Relaxed structures: Ba2SrIn2As4

In Ba2SrIn2As4, a fraction x of the As atoms was replaced by P. Every composition used one cell of 9 atoms with 4 of these sites, and the atoms and the lattice relaxed.

Ba2SrIn2As4 (C2/m), relaxed in SOGGA (VASP):
{"group": "C2/m", "cell": {"a": 16.396, "b": 4.331, "c": 7.696, "beta": 108.68}, "sites": [["As", "4i", 0.0212, 0.5, 0.7205], ["As", "4i", 0.214, 0, 0.2086], ["Ba", "4i", 0.1268, 0, 0.5534], ["In", "4i", 0.1669, 0.5, 0.9869], ["Sr", "2a", 0, 0, 0]]}

Ba2SrIn2As4 (C2/m), relaxed in PBE0 (our DFT code):
{"group": "C2/m", "cell": {"a": 16.756, "b": 4.349, "c": 7.912, "beta": 109.05}, "sites": [["As", "4i", 0.0244, 0.5, 0.7315], ["As", "4i", 0.214, 0, 0.2033], ["Ba", "4i", 0.1233, 0, 0.5487], ["In", "4i", 0.1685, 0.5, 0.9868], ["Sr", "2a", 0, 0, 0]]}

Ba2SrIn2As3P (Cm), relaxed in SOGGA (VASP):
{"group": "Cm", "cell": {"a": 16.254, "b": 4.317, "c": 7.625, "beta": 108.42}, "sites": [["As", "2a", 0.0206, 0.5, 0.718], ["As", "2a", 0.2137, 0, 0.206], ["As", "2a", 0.4778, 0, 0.2819], ["Ba", "2a", 0.1297, 0, 0.5556], ["Ba", "2a", 0.3711, 0.5, 0.4501], ["In", "2a", 0.1681, 0.5, 0.9837], ["In", "2a", 0.3335, 0, 0.0056], ["P", "2a", 0.2855, 0.5, 0.7975], ["Sr", "2a", 0.0001, 0, 0.0015]]}

Ba2SrIn2As2P2 (Cm), relaxed in SOGGA (VASP):
{"group": "Cm", "cell": {"a": 16.244, "b": 4.257, "c": 7.641, "beta": 108.96}, "sites": [["As", "2a", 0.2857, 0.5, 0.7905], ["As", "2a", 0.4799, 0, 0.2773], ["Ba", "2a", 0.1249, 0, 0.5519], ["Ba", "2a", 0.3742, 0.5, 0.4493], ["In", "2a", 0.1659, 0.5, 0.9906], ["In", "2a", 0.3309, 0, 0.0169], ["P", "2a", 0.0249, 0.5, 0.7281], ["P", "2a", 0.2141, 0, 0.2021], ["Sr", "2a", 0.4996, 0.5, 0.9932]]}

Ba2SrIn2As2P2 (Cm), relaxed in PBE0 (our DFT code):
{"group": "Cm", "cell": {"a": 16.593, "b": 4.287, "c": 7.838, "beta": 109.3}, "sites": [["As", "2a", 0.2859, 0.5, 0.7948], ["As", "2a", 0.4769, 0, 0.2691], ["Ba", "2a", 0.1218, 0, 0.5497], ["Ba", "2a", 0.3765, 0.5, 0.4533], ["In", "2a", 0.1675, 0.5, 0.9891], ["In", "2a", 0.33, 0, 0.0159], ["P", "2a", 0.0271, 0.5, 0.738], ["P", "2a", 0.2143, 0, 0.1953], ["Sr", "2a", 0, 0, 0.9947]]}

Ba2SrIn2AsP3 (Cm), relaxed in SOGGA (VASP):
{"group": "Cm", "cell": {"a": 16.112, "b": 4.233, "c": 7.582, "beta": 108.71}, "sites": [["As", "2a", 0.0212, 0.5, 0.721], ["Ba", "2a", 0.1274, 0, 0.5471], ["Ba", "2a", 0.3723, 0.5, 0.447], ["In", "2a", 0.1689, 0.5, 0.9896], ["In", "2a", 0.3332, 0, 0.0123], ["P", "2a", 0.2149, 0, 0.2031], ["P", "2a", 0.2862, 0.5, 0.7994], ["P", "2a", 0.4754, 0, 0.2745], ["Sr", "2a", 0.0005, 0, 0.006]]}

Ba2SrIn2P4 (C2/m), relaxed in SOGGA (VASP):
{"group": "C2/m", "cell": {"a": 16.074, "b": 4.192, "c": 7.567, "beta": 109.18}, "sites": [["Ba", "4i", 0.1244, 0, 0.5487], ["In", "4i", 0.1677, 0.5, 0.9867], ["P", "4i", 0.0234, 0.5, 0.7282], ["P", "4i", 0.2144, 0, 0.2031], ["Sr", "2a", 0, 0, 0]]}

Ba2SrIn2P4 (C2/m), relaxed in PBE0 (our DFT code):
{"group": "C2/m", "cell": {"a": 16.406, "b": 4.228, "c": 7.746, "beta": 109.42}, "sites": [["Ba", "4i", 0.1221, 0, 0.5458], ["In", "4i", 0.1687, 0.5, 0.9864], ["P", "4i", 0.0257, 0.5, 0.7362], ["P", "4i", 0.2144, 0, 0.1976], ["Sr", "2a", 0, 0, 0]]}
